Relaxed structures: GaAl2B2N5

Shear strain was applied to GaAl2B2N5 between [001] and [010]. The strain is the decrease of the right angle between them, in hundredths of a radian. Indices refer to the conventional cell of the ordered crystal (Cm). Only the atoms relaxed in the strained cells.

GaAl2B2N5 (Cm), relaxed in HSE06:
{"group": "Cm", "cell": {"a": 14.933, "b": 2.871, "c": 4.17, "beta": 106.19}, "sites": [["Al", "2a", 0.201, 0, 0.2004], ["Al", "2a", 0.3972, 0, 0.3977], ["B", "2a", 0.1058, 0.5, 0.6127], ["B", "2a", 0.2947, 0.5, 0.8037], ["Ga", "2a", 0.0015, 0, 0.0031], ["N", "2a", 0.0133, 0.5, 0.7186], ["N", "2a", 0.1036, 0, 0.3984], ["N", "2a", 0.1998, 0.5, 0.9108], ["N", "2a", 0.2997, 0, 0.5935], ["N", "2a", 0.3834, 0.5, 0.1111]]}

GaAl2B2N5 (Cm), relaxed in r2SCAN+D3(BJ)-ATM:
{"group": "Cm", "cell": {"a": 14.938, "b": 2.874, "c": 4.169, "beta": 106.2}, "sites": [["Al", "2a", 0.2009, 0, 0.2004], ["Al", "2a", 0.3973, 0, 0.3975], ["B", "2a", 0.1057, 0.5, 0.6133], ["B", "2a", 0.2948, 0.5, 0.804], ["Ga", "2a", 0.0015, 0, 0.003], ["N", "2a", 0.0131, 0.5, 0.7187], ["N", "2a", 0.1036, 0, 0.3976], ["N", "2a", 0.1998, 0.5, 0.9117], ["N", "2a", 0.2998, 0, 0.5921], ["N", "2a", 0.3836, 0.5, 0.1117]]}

GaAl2B2N5 (Cm), +1.8% shear strain between [001] and [010], relaxed in HSE06:
10
Lattice="-0.0258 -2.871 0 4.1696 0.0376 0.0001 -2.0747 1.4166 7.1699" pbc="T T T"
Al 2.073 -1.43 1.474
N 0.948 0.009 1.672
N 3.295 -1.408 2.872
B 0.037 0.018 2.944
Al 2.068 -1.426 4.288
N 0.878 0.01 4.305
N -0.871 -1.442 5.685
B 0.028 0.017 5.653
N 0.853 0.009 6.98
Ga -2.068 1.403 7.148

GaAl2B2N5 (Cm), +1.8% shear strain between [001] and [010], relaxed in PBEsol:
10
Lattice="-0.0259 -2.8728 0 4.1837 0.0377 -0.0001 -2.0821 1.4175 7.1832" pbc="T T T"
Al 2.083 -1.431 1.473
N 0.949 0.009 1.68
N 3.309 -1.407 2.878
B 0.034 0.016 2.95
Al 2.072 -1.428 4.297
N 0.874 0.009 4.313
N -0.87 -1.441 5.697
B 0.027 0.015 5.662
N 0.858 0.009 6.986
Ga -2.071 1.404 7.164

GaAl2B2N5 (Cm), +1.8% shear strain between [001] and [010], relaxed in r2SCAN:
10
Lattice="-0.0258 -2.881 0 4.1758 0.0378 0.0007 -2.0767 1.4216 7.1851" pbc="T T T"
Al 2.075 -1.435 1.476
N 0.952 0.009 1.673
N 3.294 -1.419 2.878
B 0.04 0.024 2.948
Al 2.072 -1.431 4.299
N 0.884 0.011 4.315
N -0.876 -1.451 5.698
B 0.032 0.021 5.667
N 0.857 0.009 6.998
Ga 2.104 1.445 7.164

GaAl2B2N5 (Cm), +1.8% shear strain between [001] and [010], relaxed in r2SCAN+D3(BJ)-ATM:
10
Lattice="-0.0258 -2.8741 0 4.1688 0.0377 0.0006 -2.0734 1.4182 7.1719" pbc="T T T"
Al 2.072 -1.432 1.473
N 0.95 0.009 1.67
N 3.289 -1.414 2.873
B 0.039 0.023 2.943
Al 2.068 -1.428 4.291
N 0.882 0.011 4.307
N -0.874 -1.447 5.687
B 0.031 0.02 5.657
N 0.855 0.009 6.985
Ga -2.067 1.404 7.151

GaAl2B2N5 (Cm), +3.6% shear strain between [001] and [010], relaxed in HSE06:
10
Lattice="-0.0515 -2.871 0 4.1696 0.0753 0.0001 -2.0618 1.3978 7.1699" pbc="T T T"
Al 2.061 -1.425 1.474
N 0.948 0.018 1.672
N 3.28 -1.381 2.872
B 0.04 0.037 2.944
Al 2.055 -1.417 4.288
N 0.878 0.02 4.305
N -0.886 -1.449 5.685
B 0.03 0.034 5.653
N 0.853 0.018 6.98
Ga -2.056 1.37 7.148

GaAl2B2N5 (Cm), +3.6% shear strain between [001] and [010], relaxed in PBEsol:
10
Lattice="-0.0517 -2.8728 0 4.1837 0.0753 -0.0001 -2.0691 1.3987 7.1832" pbc="T T T"
Al 2.07 -1.426 1.473
N 0.949 0.018 1.68
N 3.294 -1.377 2.878
B 0.036 0.033 2.951
Al 2.059 -1.419 4.297
N 0.874 0.019 4.313
N -0.884 -1.446 5.697
B 0.029 0.031 5.662
N 0.857 0.018 6.986
Ga -2.059 1.371 7.164

GaAl2B2N5 (Cm), +3.6% shear strain between [001] and [010], relaxed in r2SCAN:
10
Lattice="-0.0516 -2.881 0 4.1758 0.0755 0.0007 -2.0638 1.4027 7.1851" pbc="T T T"
Al 2.062 -1.43 1.476
N 0.952 0.018 1.673
N 3.277 -1.399 2.878
B 0.044 0.05 2.948
Al 2.06 -1.422 4.299
N 0.884 0.022 4.315
N -0.892 -1.463 5.698
B 0.035 0.043 5.667
N 0.857 0.017 6.997
Ga 2.117 1.45 7.165

GaAl2B2N5 (Cm), +3.6% shear strain between [001] and [010], relaxed in r2SCAN+D3(BJ)-ATM:
10
Lattice="-0.0515 -2.8741 0 4.1688 0.0753 0.0006 -2.0605 1.3993 7.172" pbc="T T T"
Al 2.059 -1.427 1.473
N 0.95 0.018 1.67
N 3.272 -1.392 2.873
B 0.043 0.046 2.943
Al 2.056 -1.419 4.291
N 0.882 0.021 4.307
N -0.889 -1.457 5.687
B 0.034 0.041 5.656
N 0.855 0.017 6.985
Ga -2.054 1.371 7.151

GaAl2B2N5 (Cm), +5.4% shear strain between [001] and [010], relaxed in HSE06:
10
Lattice="-0.0773 -2.871 0 4.1696 0.1129 0.0001 -2.0489 1.379 7.1699" pbc="T T T"
Al 2.047 -1.419 1.473
N 0.948 0.027 1.671
N 3.262 -1.355 2.872
B 0.045 0.058 2.944
Al 2.043 -1.408 4.288
N 0.878 0.03 4.305
N -0.903 -1.457 5.685
B 0.033 0.052 5.653
N 0.853 0.026 6.98
Ga -2.043 1.337 7.148

GaAl2B2N5 (Cm), +5.4% shear strain between [001] and [010], relaxed in PBEsol:
10
Lattice="-0.0776 -2.8728 0 4.1837 0.113 -0.0001 -2.0562 1.3798 7.1832" pbc="T T T"
Al 2.057 -1.421 1.472
N 0.948 0.027 1.679
N 3.277 -1.348 2.878
B 0.04 0.051 2.951
Al 2.047 -1.411 4.297
N 0.873 0.028 4.313
N -0.9 -1.452 5.697
B 0.032 0.048 5.662
N 0.857 0.027 6.986
Ga -2.046 1.339 7.164

GaAl2B2N5 (Cm), +5.4% shear strain between [001] and [010], relaxed in r2SCAN:
10
Lattice="-0.0774 -2.881 0 4.1758 0.1133 0.0007 -2.0509 1.3838 7.1851" pbc="T T T"
Al 2.048 -1.426 1.475
N 0.951 0.027 1.672
N 3.257 -1.38 2.877
B 0.052 0.077 2.949
Al 2.048 -1.412 4.298
N 0.884 0.033 4.315
N -0.91 -1.475 5.698
B 0.04 0.067 5.667
N 0.856 0.026 6.997
Ga -2.046 1.341 7.165

GaAl2B2N5 (Cm), +5.4% shear strain between [001] and [010], relaxed in r2SCAN+D3(BJ)-ATM:
10
Lattice="-0.0773 -2.8741 0 4.1688 0.113 0.0006 -2.0476 1.3805 7.172" pbc="T T T"
Al 2.046 -1.422 1.472
N 0.949 0.027 1.669
N 3.253 -1.371 2.872
B 0.05 0.072 2.944
Al 2.044 -1.41 4.29
N 0.882 0.032 4.307
N -0.907 -1.467 5.688
B 0.039 0.062 5.656
N 0.854 0.026 6.984
Ga -2.042 1.338 7.152
